Relaxed structures: MgGeCS

One point defect at a time was put into MgGeCS: S vacancy; Ge vacancy; S-on-Ge antisite. The perfect cell has 32 atoms. Its lattice was held, and the atoms relaxed.

MgGeCS (Pmm2), relaxed in r2SCAN (VASP):
{"group": "Pmm2", "cell": {"a": 3.345, "b": 3.635, "c": 5.496}, "sites": [["C", "1b", 0, 0.5, 0.7279], ["Ge", "1d", 0.5, 0.5, 0.5566], ["Mg", "1a", 0, 0, 0.9442], ["S", "1c", 0.5, 0, 0.2714]]}

MgGeCS (Pmm2), relaxed in PBEsol (VASP):
{"group": "Pmm2", "cell": {"a": 3.336, "b": 3.627, "c": 5.505}, "sites": [["C", "1b", 0, 0.5, 0.7273], ["Ge", "1d", 0.5, 0.5, 0.5564], ["Mg", "1a", 0, 0, 0.9437], ["S", "1c", 0.5, 0, 0.2726]]}

A neutral S vacancy in MgGeCS (Pmm2), 32-atom cell, relaxed in r2SCAN (VASP):
{"group": "Fmm2", "cell": {"a": 13.38, "b": 14.539, "c": 10.991}, "sites": [["C", "16e", 0.124, 0.1259, 0.7628], ["C", "16e", 0.1252, 0.1239, 0.2585], ["Ge", "8c", 0, 0.1096, 0.3464], ["Ge", "8c", 0, 0.1291, 0.8511], ["Ge", "16e", 0.2487, 0.1258, 0.3449], ["Mg", "8d", 0.1248, 0, 0.6601], ["Mg", "8d", 0.1293, 0, 0.1484], ["Mg", "16e", 0.1234, 0.2494, 0.1526], ["S", "4a", 0, 0, 0.9902], ["S", "8b", 0.25, 0.25, 0.4886], ["S", "8c", 0, 0.2441, 0.4883], ["S", "8d", 0.2397, 0, 0.4897]]}

A neutral S vacancy in MgGeCS (Pmm2), 32-atom cell, relaxed in PBEsol (VASP):
{"group": "Fmm2", "cell": {"a": 13.344, "b": 14.509, "c": 11.009}, "sites": [["C", "16e", 0.124, 0.1257, 0.7628], ["C", "16e", 0.1249, 0.1238, 0.2595], ["Ge", "8c", 0, 0.1106, 0.3475], ["Ge", "8c", 0, 0.1289, 0.8509], ["Ge", "16e", 0.2489, 0.1257, 0.3449], ["Mg", "8d", 0.1231, 0, 0.6582], ["Mg", "8d", 0.1293, 0, 0.1491], ["Mg", "16e", 0.1235, 0.2492, 0.1531], ["S", "4a", 0, 0, 0.9897], ["S", "8b", 0.25, 0.25, 0.488], ["S", "8c", 0, 0.244, 0.4875], ["S", "8d", 0.2402, 0, 0.489]]}

A neutral Ge vacancy in MgGeCS (Pmm2), 32-atom cell, spin-polarized, relaxed in r2SCAN (VASP):
{"group": "Fmm2", "cell": {"a": 13.38, "b": 14.539, "c": 10.991}, "sites": [["C", "8d", 0.1201, 0, 0.8855], ["C", "8d", 0.1482, 0, 0.3759], ["C", "16e", 0.124, 0.249, 0.3889], ["Ge", "4a", 0, 0, 0.9744], ["Ge", "8b", 0.25, 0.25, 0.4712], ["Ge", "8c", 0, 0.2423, 0.4817], ["Ge", "8d", 0.2377, 0, 0.9792], ["Mg", "16e", 0.1203, 0.1265, 0.7744], ["Mg", "16e", 0.1234, 0.1272, 0.2757], ["S", "8c", 0, 0.1225, 0.6101], ["S", "8c", 0, 0.1237, 0.1143], ["S", "16e", 0.2491, 0.1252, 0.1154]]}

A neutral Ge vacancy in MgGeCS (Pmm2), 32-atom cell, spin-polarized, relaxed in PBEsol (VASP) (doubtful):
{"group": "Fmm2", "cell": {"a": 13.344, "b": 14.509, "c": 11.009}, "sites": [["C", "8d", 0.1187, 0, 0.8874], ["C", "8d", 0.1527, 0, 0.3668], ["C", "16e", 0.1238, 0.2463, 0.8904], ["Ge", "4a", 0, 0, 0.9806], ["Ge", "8b", 0.25, 0.25, 0.4735], ["Ge", "8c", 0, 0.2465, 0.4829], ["Ge", "8d", 0.2408, 0, 0.9767], ["Mg", "16e", 0.1196, 0.1246, 0.7711], ["Mg", "16e", 0.1247, 0.1292, 0.2808], ["S", "8c", 0, 0.1205, 0.6034], ["S", "8c", 0, 0.1238, 0.1184], ["S", "16e", 0.2484, 0.1256, 0.1151]]}

A neutral S-on-Ge antisite in MgGeCS (Pmm2), 32-atom cell, relaxed in r2SCAN (VASP):
{"group": "Fmm2", "cell": {"a": 13.38, "b": 14.539, "c": 10.991}, "sites": [["C", "8d", 0.1093, 0, 0.3819], ["C", "8d", 0.1301, 0, 0.8821], ["C", "16e", 0.1256, 0.2466, 0.3883], ["Ge", "4a", 0, 0, 0.9677], ["Ge", "8b", 0.25, 0.25, 0.4717], ["Ge", "8c", 0, 0.2483, 0.4759], ["Ge", "8d", 0.2455, 0, 0.4741], ["Mg", "16e", 0.1218, 0.1267, 0.2717], ["Mg", "16e", 0.1268, 0.1287, 0.7802], ["S", "4a", 0, 0, 0.4656], ["S", "8c", 0, 0.1203, 0.1066], ["S", "8c", 0, 0.1495, 0.6321], ["S", "16e", 0.2492, 0.1231, 0.6142]]}

A neutral S-on-Ge antisite in MgGeCS (Pmm2), 32-atom cell, relaxed in PBEsol (VASP):
{"group": "Fmm2", "cell": {"a": 13.344, "b": 14.509, "c": 11.009}, "sites": [["C", "8d", 0.1092, 0, 0.3838], ["C", "8d", 0.1303, 0, 0.8822], ["C", "16e", 0.1256, 0.2465, 0.3883], ["Ge", "4a", 0, 0, 0.9672], ["Ge", "8b", 0.25, 0.25, 0.4721], ["Ge", "8c", 0, 0.2484, 0.4753], ["Ge", "8d", 0.2448, 0, 0.4734], ["Mg", "16e", 0.1217, 0.1262, 0.2724], ["Mg", "16e", 0.127, 0.1288, 0.7802], ["S", "4a", 0, 0, 0.4687], ["S", "8c", 0, 0.1206, 0.1059], ["S", "8c", 0, 0.1481, 0.6303], ["S", "16e", 0.2494, 0.1232, 0.6135]]}
